Relaxed structures: Zr3SiO8

In Zr3SiO8, one Si atom in 4 was replaced by V, Ga or Hf. All runs used one cell of 48 atoms, in which the atoms and the lattice relaxed.

V substituting for Si in Zr3SiO8 (P-43m), 1 in 4, spin-polarized, relaxed in PBEsol (VASP):
{"group": "I-43m", "cell": {"a": 10.043}, "sites": [["O", "8c", 0.105, 0.105, 0.105], ["O", "8c", 0.1461, 0.1461, 0.8539], ["O", "24g", 0.0961, 0.0961, 0.5981], ["O", "24g", 0.1497, 0.3462, 0.6538], ["Si", "6b", 0, 0, 0.5], ["V", "2a", 0, 0, 0], ["Zr", "24g", 0.0022, 0.2498, 0.2498]]}

Ga substituting for Si in Zr3SiO8 (P-43m), 1 in 4, spin-polarized, relaxed in PBEsol (VASP):
{"group": "I-43m", "cell": {"a": 10.057}, "sites": [["Ga", "2a", 0, 0, 0], ["O", "8c", 0.1069, 0.1069, 0.1069], ["O", "8c", 0.1485, 0.1485, 0.8515], ["O", "24g", 0.0954, 0.0954, 0.5987], ["O", "24g", 0.148, 0.3456, 0.6544], ["Si", "6b", 0, 0, 0.5], ["Zr", "24g", 0.004, 0.2484, 0.2484]]}

Hf substituting for Si in Zr3SiO8 (P-43m), 1 in 4, relaxed in PBEsol (VASP):
{"group": "I-43m", "cell": {"a": 10.079}, "sites": [["Hf", "2a", 0, 0, 0], ["O", "8c", 0.1133, 0.1133, 0.1133], ["O", "8c", 0.1404, 0.1404, 0.8596], ["O", "24g", 0.095, 0.095, 0.5994], ["O", "24g", 0.1463, 0.3441, 0.6559], ["Si", "6b", 0, 0, 0.5], ["Zr", "24g", 0.006, 0.25, 0.25]]}
